TiRhCuSi2 (I-4m2)

This crystal was derived from ZrRhCuSi2 (I-4m2) by replacing Zr by Ti.

Method
We optimised the atoms and lattice with plane-wave r2SCAN in our DFT code, keeping the symmetry. For comparison we relaxed it with PBEsol (our DFT code).

Computing times, on virtual CPUs of a shared Intel Xeon server
Method | k-points | One run
r2SCAN (our DFT code) | 9×9×9 | 1.7 min on 1 CPU
PBEsol (our DFT code) | 9×9×9 | 61 s on 1 CPU
revTPSS (VASP) | 9×9×9 | not given
HSE06 (our DFT code) | 7×7×7 | 1.9 min on 2 CPUs
HSE12 (our DFT code) | 7×7×7 | 2.1 min on 2 CPUs
One run is the wall time to compute the 5-atom cell from scratch, at fixed geometry with those k-points, plus any analysis of its bands, orbitals and charges, which differs between methods.

The plasma energy is the unscreened one, from the bands' slopes on the Fermi surface, which was sampled on a fine grid of its own, and not on the k-mesh. It is not the plasmon's energy, which is shifted by transitions between bands. Among metals that have been measured, Drude fits to optical data mostly come within 10% of such values for simple and noble metals. They are up to about 40% lower for transition metals and their compounds, and lower still for strongly correlated ones. The mean over directions is a root mean square. The resistivity is only the part that phonons cause in a perfect, ordered crystal, by the Boltzmann equation with harmonic phonons and no thermal expansion. In tests, half of 74 compounds measured 1.1 to 2 times r2SCAN's value, or 1.2 to 2.1 times PBEsol's, in part from their defects. A quarter measured more, carbides often several times as much, and a few about a third less than was computed. The mean over directions is the inverse of the mean conductivity, and is near a polycrystal's value.

Structure
The crystal is tetragonal (I-4m2). Its primitive cell in fractional coordinates:
a, b, c = 3.653, 3.653, 5.831 Å; α, β, γ = 108.25°, 71.75°, 90°
Si 0.3923 0.6077 0.2155
Si 0.6077 0.3923 0.7845
Cu 0.75 0.75 0.5
Ti 0 0 0
Rh 0.25 0.25 0.5

Properties
Property | r2SCAN | PBEsol
Formation energy (eV/atom) | −0.581 | −0.608
Volume per atom (Å³) | 13.95 | 13.79
Resistivity from phonons at 300 K (mean over directions), in μΩ cm | 42.4 | 45.4
Drude plasma energy (mean over directions), in eV | 3.00 | 2.84

It has no band gap in r2SCAN, and the states at the Fermi level are mainly Ti d and Rh d. It has none in HSE06 or HSE12 either.

Stability
At 0 K, r2SCAN finds no imaginary vibration in a supercell of 320 atoms.